Crystal record: Nb2CoAlS2 (Pm)

The starting structure is that of CoSbS (Pmn2_1), with half of the Co replaced by Al and Sb replaced by Nb in one ordered arrangement.

How was it computed?
Structure relaxed by PBE in the program Quantum ESPRESSO. Relaxed separately: the machine-learned potential PET-OMat-S.

Computing times, on virtual CPUs of a shared server
Method | k-points | One run
PBE (Quantum ESPRESSO) | 7×12×9 | 2 min on 8 CPUs
r2SCAN (VASP) | 7×12×9 | not given
PET-OMat-S | n/a | under 1 s on 1 CPU
One run is the wall time to compute the 6-atom cell from scratch, at fixed geometry with those k-points, plus any analysis of its bands, orbitals and charges, which differs between methods.

The density of states is a broadened average over interpolated bands, and can be 20% or more from the value at the Fermi level itself. The properties listed below are for a state with no moment on Co. The formation energy's elemental references include the S8 molecule. The k-mesh alone can make changes of about 3% in the density of states, so its trend here is hardly resolved.

What does the calculation predict?
Property | Method and value
Formation energy (eV/atom) | PBE gives −0.639, PET-OMat-S gives −0.606
Volume per atom (Å³) | PBE gives 15.34, PET-OMat-S gives 15.46
Bulk modulus (GPa) | PET-OMat-S gives 144
Density of states at E_F (states/eV per atom) | PBE gives 0.39

It has no band gap in PBE, and the states at the Fermi level are mainly Nb d and Co d.

What is known of its stability?
At 0 K, PET-OMat-S finds no imaginary vibration in a supercell of 24 atoms.

Where are the atoms?
The crystal is monoclinic, Pm (No. 6), with a = 5.027 Å, b = 3.346 Å, c = 5.922 Å, β = 112.5°. Its sites are Al 1b (0.521, 1/2, 0.704); S 1b (0.820, 1/2, 0.460), 1a (0.224, 0, 0.236); Co 1a (0.158, 0, 0.583); Nb 1a (0.661, 0, 0.108), 1b (0.101, 1/2, 0.909).